FeCo2Ni5 (Cmmm)

FeCo2Ni5 was derived from Co3Ni5 (Cmmm) by replacing 33.3% of the Co by Fe in an ordered pattern.

The geometry is from r2SCAN (our DFT code, 500 eV cutoff) under symmetry constraints. Single-point runs followed with PBEsol+SOC (VASP). Values from the hybrid HSE06 (our DFT code) and PBEsol (our DFT code) follow a separate relaxation.

Computing times, on virtual CPUs of a shared AMD EPYC server
Method | k-points | One run
r2SCAN (our DFT code) | 8×8×12 | 2.1 min on 2 CPUs
PBEsol (our DFT code) | 8×8×12 | 2.2 min on 1 CPU
PBEsol+SOC (VASP) | 8×8×12 | not given
r2SCAN (our DFT code, second run) | 8×8×12 | 93 s on 2 CPUs
mTASK (VASP) | 8×8×12 | not given
HSE06 (our DFT code) | 7×7×10 | 68 s on 16 CPUs
PBEsol+DMFT (w2dynamics) | 12×8×8 | not given
One run is the wall time to compute the 8-atom cell from scratch, at fixed geometry with those k-points, plus any analysis of its bands, orbitals and charges, which differs between methods. DMFT's k-points and times are for primitive cells, which can have fewer atoms, and one run covers its bands and all the iterations of its loop.

r2SCAN tends to overstate a metal's moments. HSE06 tends to make a metal's bands too wide and its moments too large, so a GGA is often nearer to measurement. The density of states is a broadened average over interpolated bands, and can be 20% or more from the value at the Fermi level itself. Bulk FeCo2Ni5 was computed with parallel spins. At its relaxed geometry under PBEsol, the lower of two antiparallel starts ends about 80 meV per magnetic atom higher, and no other order was tried.

Formation energy (eV/atom): r2SCAN gives −0.037, HSE06 gives −0.164, PBEsol gives −0.009
Spin moment per atom (μB): r2SCAN gives 1.27, HSE06 gives 1.36, PBEsol gives 1.13, PBEsol+SOC gives 1.13
Volume per atom (Å³): r2SCAN gives 10.76, HSE06 gives 11.34, PBEsol gives 10.49
Bulk modulus (GPa): r2SCAN gives 212, PBEsol gives 231
Density of states within 0.4 eV of E_F (states/eV per atom): r2SCAN gives 0.86, HSE06 gives 0.31, PBEsol gives 1.19, PBEsol+SOC gives 1.21
Shear modulus (GPa): r2SCAN gives 84, PBEsol gives 111

It has no band gap in r2SCAN, and the states at the Fermi level are mainly Ni d and Co d. It has none in HSE06 either. Dynamical mean-field theory (PBEsol+DMFT in w2dynamics; U = 7.3 eV and J = 0.88 eV on Co d; U = 6.6 eV and J = 0.82 eV on Fe d; U = 8.5 eV and J = 0.93 eV on Ni d) describes the paramagnet at 600 K. Such results depend on U and J. The paramagnet is a metal whose carriers scatter off the localised d electrons of Fe, so no mass enhancement is given. It has unscreened d moments of up to 2.4 μB.

At 0 K, PBEsol finds no imaginary vibration at the zone centre. Its r2SCAN energy of mixing from Co3Ni5 and Fe3Ni5 in the Cmmm structure is +6 meV/atom.

Orthorhombic, Cmmm (No. 65), with a = 6.952 Å, b = 7.153 Å, c = 3.461 Å
Fe 2a (0, 0, 0)
Co 4h (0.252, 0, 1/2)
Ni 2b (0, 1/2, 0), 4e (1/4, 1/4, 0), 4j (0, 0.251, 1/2)